Relaxed structures: Cd2Ta2O7

In Cd2Ta2O7, every Ta atom was replaced by Nb or Sb. Each began in the structure of Cd2Ta2O7, and the atoms and the lattice relaxed within its symmetry.

Cd2Ta2O7 (Fd-3m), relaxed in optPBE-vdW (VASP):
{"group": "Fd-3m", "origin": 2, "cell": {"a": 10.528}, "sites": [["Cd", "16c", 0, 0, 0], ["O", "8a", 0.125, 0.125, 0.125], ["O", "48f", 0.0669, 0.375, 0.875], ["Ta", "16d", 0, 0, 0.5]]}

Cd2Nb2O7 (Fd-3m), relaxed in r2SCAN (our DFT code):
{"group": "Fd-3m", "origin": 2, "cell": {"a": 10.389}, "sites": [["Cd", "16c", 0, 0, 0], ["Nb", "16d", 0, 0, 0.5], ["O", "8a", 0.125, 0.125, 0.125], ["O", "48f", 0.0683, 0.375, 0.875]]}

Cd2Sb2O7 (Fd-3m), relaxed in r2SCAN (our DFT code):
{"group": "Fd-3m", "origin": 2, "cell": {"a": 10.298}, "sites": [["Cd", "16c", 0, 0, 0], ["O", "8a", 0.125, 0.125, 0.125], ["O", "48f", 0.0729, 0.375, 0.875], ["Sb", "16d", 0, 0, 0.5]]}

Cd2Sb2O7 (Fd-3m), relaxed in optPBE-vdW (VASP):
{"group": "Fd-3m", "origin": 2, "cell": {"a": 10.466}, "sites": [["Cd", "16c", 0, 0, 0], ["O", "8a", 0.125, 0.125, 0.125], ["O", "48f", 0.074, 0.375, 0.875], ["Sb", "16d", 0, 0, 0.5]]}

Cd2Sb2O7 (Fd-3m), relaxed in r2SCAN+D3(BJ)-ATM (our DFT code):
{"group": "Fd-3m", "origin": 2, "cell": {"a": 10.277}, "sites": [["Cd", "16c", 0, 0, 0], ["O", "8a", 0.125, 0.125, 0.125], ["O", "48f", 0.0731, 0.375, 0.875], ["Sb", "16d", 0, 0, 0.5]]}
